Relaxed structures: Ca2ZnNSb

In Ca2ZnNSb, every Zn atom was replaced by Cd or Hg. Each began in the structure of Ca2ZnNSb, and the atoms and the lattice relaxed within its symmetry.

Ca2ZnNSb (P4/mmm), relaxed in optB86b-vdW (VASP):
{"group": "P4/mmm", "cell": {"a": 4.952, "c": 4.052}, "sites": [["Ca", "2e", 0, 0.5, 0.5], ["N", "1b", 0, 0, 0.5], ["Sb", "1c", 0.5, 0.5, 0], ["Zn", "1a", 0, 0, 0]]}

Ca2ZnNSb (P4/mmm), relaxed in vdW-DF3-opt2 (Quantum ESPRESSO):
{"group": "P4/mmm", "cell": {"a": 4.948, "c": 4.034}, "sites": [["Ca", "2e", 0, 0.5, 0.5], ["N", "1b", 0, 0, 0.5], ["Sb", "1c", 0.5, 0.5, 0], ["Zn", "1a", 0, 0, 0]]}

Ca2ZnNSb (P4/mmm), relaxed in SCAN (VASP):
{"group": "P4/mmm", "cell": {"a": 5.007, "c": 4.009}, "sites": [["Ca", "2e", 0, 0.5, 0.5], ["N", "1b", 0, 0, 0.5], ["Sb", "1c", 0.5, 0.5, 0], ["Zn", "1a", 0, 0, 0]]}

Ca2ZnNSb (P4/mmm), relaxed in HSE12 (our DFT code):
{"group": "P4/mmm", "cell": {"a": 4.973, "c": 4.056}, "sites": [["Ca", "2e", 0, 0.5, 0.5], ["N", "1b", 0, 0, 0.5], ["Sb", "1c", 0.5, 0.5, 0], ["Zn", "1a", 0, 0, 0]]}

Ca2ZnNSb (P4/mmm), relaxed in HSE06 (our DFT code):
{"group": "P4/mmm", "cell": {"a": 4.983, "c": 4.055}, "sites": [["Ca", "2e", 0, 0.5, 0.5], ["N", "1b", 0, 0, 0.5], ["Sb", "1c", 0.5, 0.5, 0], ["Zn", "1a", 0, 0, 0]]}

Ca2CdNSb (P4/mmm), relaxed in PBEsol (our DFT code):
{"group": "P4/mmm", "cell": {"a": 4.846, "c": 4.45}, "sites": [["Ca", "2e", 0, 0.5, 0.5], ["Cd", "1a", 0, 0, 0], ["N", "1b", 0, 0, 0.5], ["Sb", "1c", 0.5, 0.5, 0]]}

Ca2CdNSb (P4/mmm), relaxed in optB86b-vdW (VASP):
{"group": "P4/mmm", "cell": {"a": 4.861, "c": 4.514}, "sites": [["Ca", "2e", 0, 0.5, 0.5], ["Cd", "1a", 0, 0, 0], ["N", "1b", 0, 0, 0.5], ["Sb", "1c", 0.5, 0.5, 0]]}

Ca2CdNSb (P4/mmm), relaxed in SCAN (VASP):
{"group": "P4/mmm", "cell": {"a": 4.893, "c": 4.499}, "sites": [["Ca", "2e", 0, 0.5, 0.5], ["Cd", "1a", 0, 0, 0], ["N", "1b", 0, 0, 0.5], ["Sb", "1c", 0.5, 0.5, 0]]}

Ca2CdNSb (P4/mmm), relaxed in HSE12 (our DFT code):
{"group": "P4/mmm", "cell": {"a": 4.894, "c": 4.48}, "sites": [["Ca", "2e", 0, 0.5, 0.5], ["Cd", "1a", 0, 0, 0], ["N", "1b", 0, 0, 0.5], ["Sb", "1c", 0.5, 0.5, 0]]}

Ca2CdNSb (P4/mmm), relaxed in HSE06 (our DFT code):
{"group": "P4/mmm", "cell": {"a": 4.898, "c": 4.487}, "sites": [["Ca", "2e", 0, 0.5, 0.5], ["Cd", "1a", 0, 0, 0], ["N", "1b", 0, 0, 0.5], ["Sb", "1c", 0.5, 0.5, 0]]}

Ca2HgNSb (P4/mmm), relaxed in optB86b-vdW (VASP):
{"group": "P4/mmm", "cell": {"a": 4.851, "c": 4.602}, "sites": [["Ca", "2e", 0, 0.5, 0.5], ["Hg", "1a", 0, 0, 0], ["N", "1b", 0, 0, 0.5], ["Sb", "1c", 0.5, 0.5, 0]]}

Ca2HgNSb (P4/mmm), relaxed in vdW-DF3-opt2 (Quantum ESPRESSO):
{"group": "P4/mmm", "cell": {"a": 4.852, "c": 4.584}, "sites": [["Ca", "2e", 0, 0.5, 0.5], ["Hg", "1a", 0, 0, 0], ["N", "1b", 0, 0, 0.5], ["Sb", "1c", 0.5, 0.5, 0]]}

Ca2HgNSb (P4/mmm), relaxed in SCAN (VASP):
{"group": "P4/mmm", "cell": {"a": 4.866, "c": 4.599}, "sites": [["Ca", "2e", 0, 0.5, 0.5], ["Hg", "1a", 0, 0, 0], ["N", "1b", 0, 0, 0.5], ["Sb", "1c", 0.5, 0.5, 0]]}

Ca2HgNSb (P4/mmm), relaxed in HSE12 (our DFT code):
{"group": "P4/mmm", "cell": {"a": 4.92, "c": 4.484}, "sites": [["Ca", "2e", 0, 0.5, 0.5], ["Hg", "1a", 0, 0, 0], ["N", "1b", 0, 0, 0.5], ["Sb", "1c", 0.5, 0.5, 0]]}

Ca2HgNSb (P4/mmm), relaxed in HSE06 (our DFT code):
{"group": "P4/mmm", "cell": {"a": 4.92, "c": 4.5}, "sites": [["Ca", "2e", 0, 0.5, 0.5], ["Hg", "1a", 0, 0, 0], ["N", "1b", 0, 0, 0.5], ["Sb", "1c", 0.5, 0.5, 0]]}

Ca2CdNSb (P4/mmm), held on the lattice of Ca2ZnNSb, relaxed in r2SCAN (our DFT code):
{"group": "P4/mmm", "cell": {"a": 4.991, "c": 4.022}, "sites": [["Ca", "2e", 0, 0.5, 0.5], ["Cd", "1a", 0, 0, 0], ["N", "1b", 0, 0, 0.5], ["Sb", "1c", 0.5, 0.5, 0]]}

Ca2CdNSb (P4/mmm), held on the lattice of Ca2ZnNSb, relaxed in PBEsol (our DFT code):
{"group": "P4/mmm", "cell": {"a": 4.943, "c": 3.989}, "sites": [["Ca", "2e", 0, 0.5, 0.5], ["Cd", "1a", 0, 0, 0], ["N", "1b", 0, 0, 0.5], ["Sb", "1c", 0.5, 0.5, 0]]}

Ca2CdNSb (P4/mmm), held on the lattice of Ca2ZnNSb, relaxed in optB86b-vdW (VASP):
{"group": "P4/mmm", "cell": {"a": 4.952, "c": 4.051}, "sites": [["Ca", "2e", 0, 0.5, 0.5], ["Cd", "1a", 0, 0, 0], ["N", "1b", 0, 0, 0.5], ["Sb", "1c", 0.5, 0.5, 0]]}

Ca2CdNSb (P4/mmm), held on the lattice of Ca2ZnNSb, relaxed in SCAN (VASP):
{"group": "P4/mmm", "cell": {"a": 5.007, "c": 4.009}, "sites": [["Ca", "2e", 0, 0.5, 0.5], ["Cd", "1a", 0, 0, 0], ["N", "1b", 0, 0, 0.5], ["Sb", "1c", 0.5, 0.5, 0]]}

Ca2CdNSb (P4/mmm), held on the lattice of Ca2ZnNSb, relaxed in HSE12 (our DFT code):
{"group": "P4/mmm", "cell": {"a": 4.973, "c": 4.056}, "sites": [["Ca", "2e", 0, 0.5, 0.5], ["Cd", "1a", 0, 0, 0], ["N", "1b", 0, 0, 0.5], ["Sb", "1c", 0.5, 0.5, 0]]}

Ca2CdNSb (P4/mmm), held on the lattice of Ca2ZnNSb, relaxed in HSE06 (our DFT code):
{"group": "P4/mmm", "cell": {"a": 4.982, "c": 4.056}, "sites": [["Ca", "2e", 0, 0.5, 0.5], ["Cd", "1a", 0, 0, 0], ["N", "1b", 0, 0, 0.5], ["Sb", "1c", 0.5, 0.5, 0]]}
